Relaxed structures: Ba3LaRu2O9

One point defect at a time was put into Ba3LaRu2O9: Ru vacancy; Ru interstitial; Ag interstitial. The perfect cell has 30 atoms. Its lattice was held, and the atoms relaxed.

A neutral Ru vacancy in Ba3LaRu2O9 (P63/mmc), 30-atom cell, spin-polarized, relaxed in r2SCAN:
29
Lattice="5.9547 0 0 -2.9773 5.1569 0 0 0 14.9412" pbc="T T T"
O 1.61 0.93 1.408
O 4.344 0.93 1.408
O 2.977 3.298 1.408
Ba 0 3.438 1.525
Ru 2.977 1.719 2.483
O 2.977 0.103 3.674
O 1.578 2.527 3.674
O 4.377 2.527 3.674
Ba 0 0 3.754
Ru 2.977 1.719 4.912
O 1.607 0.928 5.952
O 4.347 0.928 5.952
O 2.977 3.301 5.952
Ba 0 3.438 6.448
La 0 0 7.506
O 0 1.785 8.766
O -1.431 4.264 8.766
O 1.431 4.264 8.766
Ba 2.977 1.719 9.242
Ba 0 0 11.112
O -1.382 2.64 11.355
O 1.382 2.64 11.355
O 0 5.033 11.355
Ru 0 3.438 12.285
Ba 2.977 1.719 13.437
O 0 1.883 13.525
O -1.346 4.215 13.525
O 1.346 4.215 13.525
La 0 0 14.855

A neutral Ru vacancy in Ba3LaRu2O9 (P63/mmc), 30-atom cell, spin-polarized, relaxed in PBEsol:
29
Lattice="5.8864 0 0 -2.9432 5.0978 0 0 0 14.9573" pbc="T T T"
O 1.586 0.915 1.373
O 4.301 0.915 1.373
O 2.943 3.267 1.373
Ba 0 3.399 1.602
Ru 2.943 1.699 2.455
O 2.943 0.1 3.635
O 1.558 2.499 3.635
O 4.328 2.499 3.635
Ba 0 0 3.793
Ru 2.943 1.699 4.898
O 1.589 0.918 5.926
O 4.297 0.918 5.926
O 2.943 3.263 5.926
Ba 0 3.399 6.767
La 0 0 7.531
O 0 1.714 8.84
O -1.458 4.241 8.84
O 1.458 4.241 8.84
Ba 2.943 1.699 9.279
Ba 0 0 11.029
O -1.368 2.609 11.356
O 1.368 2.609 11.356
O 0 4.978 11.356
Ru 0 3.399 12.289
Ba 2.943 1.699 13.423
O 0 1.862 13.507
O -1.331 4.167 13.507
O 1.331 4.167 13.507
La 0 0 14.861

A neutral Ru interstitial in Ba3LaRu2O9 (P63/mmc), 30-atom cell, spin-polarized, relaxed in r2SCAN:
{"group": "C2/m", "cell": {"a": 10.314, "b": 5.955, "c": 14.941, "beta": 90.0}, "sites": [["Ba", "4i", 0.0183, 0, 0.7562], ["Ba", "4i", 0.172, 0.5, 0.9042], ["Ba", "4i", 0.2026, 0.5, 0.6324], ["La", "2a", 0, 0, 0], ["La", "2c", 0, 0, 0.5], ["O", "4i", 0.0046, 0.5, 0.2474], ["O", "4i", 0.1816, 0, 0.6012], ["O", "4i", 0.1976, 0, 0.9198], ["O", "8j", 0.073, 0.2695, 0.096], ["O", "8j", 0.0786, 0.2822, 0.4044], ["O", "8j", 0.246, 0.2661, 0.2383], ["Ru", "2d", 0, 0.5, 0.5], ["Ru", "4i", 0.1571, 0.5, 0.1624], ["Ru", "4i", 0.1657, 0.5, 0.3245]]}

A neutral Ru interstitial in Ba3LaRu2O9 (P63/mmc), 30-atom cell, spin-polarized, relaxed in PBEsol:
{"group": "C2/m", "cell": {"a": 10.196, "b": 5.886, "c": 14.957, "beta": 90.0}, "sites": [["Ba", "4i", 0.0186, 0, 0.7568], ["Ba", "4i", 0.1729, 0.5, 0.9022], ["Ba", "4i", 0.2011, 0.5, 0.6325], ["La", "2a", 0, 0, 0], ["La", "2c", 0, 0, 0.5], ["O", "4i", 0.0027, 0.5, 0.2482], ["O", "4i", 0.1769, 0, 0.603], ["O", "4i", 0.1982, 0, 0.9198], ["O", "8j", 0.0711, 0.2679, 0.097], ["O", "8j", 0.0807, 0.2841, 0.4055], ["O", "8j", 0.2456, 0.2652, 0.2393], ["Ru", "2d", 0, 0.5, 0.5], ["Ru", "4i", 0.156, 0.5, 0.1629], ["Ru", "4i", 0.1665, 0.5, 0.3249]]}

A neutral Ag interstitial in Ba3LaRu2O9 (P63/mmc), 30-atom cell, spin-polarized, relaxed in r2SCAN:
{"group": "C2/m", "cell": {"a": 10.314, "b": 5.955, "c": 14.941, "beta": 90.0}, "sites": [["Ag", "2d", 0, 0.5, 0.5], ["Ba", "4i", 0.0111, 0, 0.7546], ["Ba", "4i", 0.1701, 0.5, 0.9054], ["Ba", "4i", 0.1953, 0.5, 0.6358], ["La", "2a", 0, 0, 0], ["La", "2c", 0, 0, 0.5], ["O", "4i", 0.0089, 0.5, 0.2468], ["O", "4i", 0.1793, 0, 0.6027], ["O", "4i", 0.1977, 0, 0.9214], ["O", "8j", 0.0748, 0.2699, 0.0953], ["O", "8j", 0.0892, 0.2589, 0.3963], ["O", "8j", 0.249, 0.2634, 0.2369], ["Ru", "4i", 0.1598, 0.5, 0.1614], ["Ru", "4i", 0.1699, 0.5, 0.3229]]}

A neutral Ag interstitial in Ba3LaRu2O9 (P63/mmc), 30-atom cell, spin-polarized, relaxed in PBEsol:
{"group": "C2/m", "cell": {"a": 10.196, "b": 5.886, "c": 14.957, "beta": 90.0}, "sites": [["Ag", "2d", 0, 0.5, 0.5], ["Ba", "4i", 0.0098, 0, 0.7546], ["Ba", "4i", 0.1708, 0.5, 0.9039], ["Ba", "4i", 0.1929, 0.5, 0.637], ["La", "2a", 0, 0, 0], ["La", "2c", 0, 0, 0.5], ["O", "4i", 0.0077, 0.5, 0.2479], ["O", "4i", 0.1734, 0, 0.6048], ["O", "4i", 0.2, 0, 0.9235], ["O", "8j", 0.0713, 0.2685, 0.0968], ["O", "8j", 0.0923, 0.2606, 0.3968], ["O", "8j", 0.2492, 0.2359, 0.7633], ["Ru", "4i", 0.1588, 0.5, 0.1614], ["Ru", "4i", 0.1717, 0.5, 0.3227]]}
